Relaxed structures: YRhZn

The outermost plane of Rh on both faces of a (10-10) film of YRhZn was replaced by Co, Pd or Ir. The film has 18 atoms in its cell. They relaxed, at the in-plane lattice that an earlier step gave it.

A (10-10) film of YRhZn, about 12 Å thick (on the ordered crystal's own axes), relaxed in PBEsol:
18
Lattice="7.0387 0 0 0 3.8331 0 0 0 24.0595" pbc="T T F"
Y 5.123 0 6.645
Rh 6.98 1.917 7.038
Zn 2.546 1.917 7.525
Rh 3.517 0 8.879
Y 0.616 0 8.99
Zn 5.272 1.917 9.024
Zn 2.664 1.917 10.469
Rh 0.01 1.917 11.054
Y 4.948 0 11.453
Y 1.429 0 12.606
Rh 3.529 1.917 13.006
Zn 6.183 1.917 13.591
Zn 1.753 1.917 15.035
Y 4.135 0 15.07
Rh 7.036 0 15.181
Zn 6.065 1.917 16.535
Rh 3.46 1.917 17.021
Y 1.603 0 17.415

A (10-10) film of YRhZn, about 12 Å thick (on the ordered crystal's own axes), relaxed in r2SCAN:
18
Lattice="7.0387 0 0 0 3.8331 0 0 0 24.0595" pbc="T T F"
Y 5.12 0 6.551
Rh 6.989 1.917 6.943
Zn 2.561 1.917 7.459
Rh 3.511 0 8.823
Y 0.607 0 8.937
Zn 5.271 1.917 8.964
Zn 2.658 1.917 10.442
Rh 0.01 1.917 11.043
Y 4.948 0 11.431
Y 1.428 0 12.629
Rh 3.529 1.917 13.017
Zn 6.177 1.917 13.618
Y 4.126 0 15.123
Zn 1.752 1.917 15.095
Rh 7.031 0 15.237
Zn 6.08 1.917 16.6
Rh 3.47 1.917 17.116
Y 1.6 0 17.509

A (10-10) film of YRhZn, about 12 Å thick (on the ordered crystal's own axes), with Co for the outermost Rh, relaxed in PBEsol:
18
Lattice="7.0387 0 0 0 3.8331 0 0 0 23.7707" pbc="T T F"
Y 5.19 0 6.544
Co 6.96 1.917 7.1
Zn 2.481 1.917 7.399
Rh 3.522 0 8.736
Y 0.627 0 8.87
Zn 5.271 1.917 8.874
Zn 2.675 1.917 10.328
Rh 0.011 1.917 10.906
Y 4.937 0 11.316
Y 1.418 0 12.454
Rh 3.53 1.917 12.865
Zn 6.195 1.917 13.442
Y 4.146 0 14.901
Zn 1.751 1.917 14.896
Rh 0.003 0 15.035
Zn 6 1.917 16.372
Co 3.441 1.917 16.67
Y 1.67 0 17.227

A (10-10) film of YRhZn, about 12 Å thick (on the ordered crystal's own axes), with Co for the outermost Rh, relaxed in r2SCAN:
18
Lattice="7.0387 0 0 0 3.8331 0 0 0 23.7707" pbc="T T F"
Y 5.177 0 6.445
Co 6.967 1.917 6.997
Zn 2.493 1.917 7.338
Rh 3.519 0 8.686
Y 0.618 0 8.816
Zn 5.276 1.917 8.804
Zn 2.671 1.917 10.302
Rh 0.013 1.917 10.894
Y 4.939 0 11.294
Y 1.42 0 12.477
Rh 3.532 1.917 12.876
Zn 6.19 1.917 13.469
Y 4.138 0 14.955
Zn 1.757 1.917 14.967
Rh 0 0 15.085
Zn 6.013 1.917 16.433
Co 3.448 1.917 16.774
Y 1.658 0 17.326

A (10-10) film of YRhZn, about 12 Å thick (on the ordered crystal's own axes), with Pd for the outermost Rh, relaxed in PBEsol:
18
Lattice="7.0387 0 0 0 3.8331 0 0 0 23.7707" pbc="T T F"
Y 4.939 0 6.514
Pd 6.997 1.917 6.807
Zn 2.543 1.917 7.382
Rh 3.564 0 8.751
Y 0.623 0 8.858
Zn 5.294 1.917 8.899
Zn 2.675 1.917 10.322
Rh 0.043 1.917 10.901
Y 4.995 0 11.313
Y 1.476 0 12.458
Rh 3.562 1.917 12.87
Zn 6.195 1.917 13.449
Y 4.143 0 14.913
Zn 1.774 1.917 14.872
Rh 0.045 0 15.019
Zn 6.062 1.917 16.389
Pd 3.478 1.917 16.964
Y 1.42 0 17.257

A (10-10) film of YRhZn, about 12 Å thick (on the ordered crystal's own axes), with Pd for the outermost Rh, relaxed in r2SCAN:
18
Lattice="7.0387 0 0 0 3.8331 0 0 0 23.7707" pbc="T T F"
Y 4.927 0 6.418
Pd 7.016 1.917 6.704
Zn 2.562 1.917 7.308
Rh 3.567 0 8.696
Y 0.617 0 8.805
Zn 5.291 1.917 8.844
Zn 2.666 1.917 10.291
Rh 0.039 1.917 10.892
Y 4.989 0 11.289
Y 1.47 0 12.481
Rh 3.558 1.917 12.879
Zn 6.185 1.917 13.48
Zn 1.772 1.917 14.927
Y 4.136 0 14.965
Rh 0.047 0 15.075
Zn 6.082 1.917 16.463
Pd 3.497 1.917 17.066
Y 1.407 0 17.353

A (10-10) film of YRhZn, about 12 Å thick (on the ordered crystal's own axes), with Ir for the outermost Rh, relaxed in PBEsol:
18
Lattice="7.0387 0 0 0 3.8331 0 0 0 23.7707" pbc="T T F"
Y 5.141 0 6.478
Ir 7.002 1.917 6.921
Zn 2.548 1.917 7.375
Rh 3.519 0 8.74
Y 0.606 0 8.844
Zn 5.262 1.917 8.877
Zn 2.653 1.917 10.319
Rh 0.004 1.917 10.924
Y 4.94 0 11.306
Y 1.42 0 12.465
Rh 3.524 1.917 12.847
Zn 6.172 1.917 13.452
Y 4.125 0 14.926
Zn 1.742 1.917 14.894
Rh 0 0 15.03
Zn 6.067 1.917 16.396
Ir 3.483 1.917 16.85
Y 1.622 0 17.293

A (10-10) film of YRhZn, about 12 Å thick (on the ordered crystal's own axes), with Ir for the outermost Rh, relaxed in r2SCAN:
18
Lattice="7.0387 0 0 0 3.8331 0 0 0 23.7707" pbc="T T F"
Y 5.141 0 6.383
Ir 7.012 1.917 6.834
Zn 2.561 1.917 7.305
Rh 3.514 0 8.684
Y 0.597 0 8.792
Zn 5.257 1.917 8.818
Zn 2.648 1.917 10.291
Rh 0.006 1.917 10.913
Y 4.939 0 11.283
Y 1.42 0 12.488
Rh 3.526 1.917 12.857
Zn 6.167 1.917 13.479
Y 4.117 0 14.978
Zn 1.738 1.917 14.953
Rh 7.033 0 15.086
Zn 6.08 1.917 16.465
Ir 3.492 1.917 16.936
Y 1.621 0 17.388
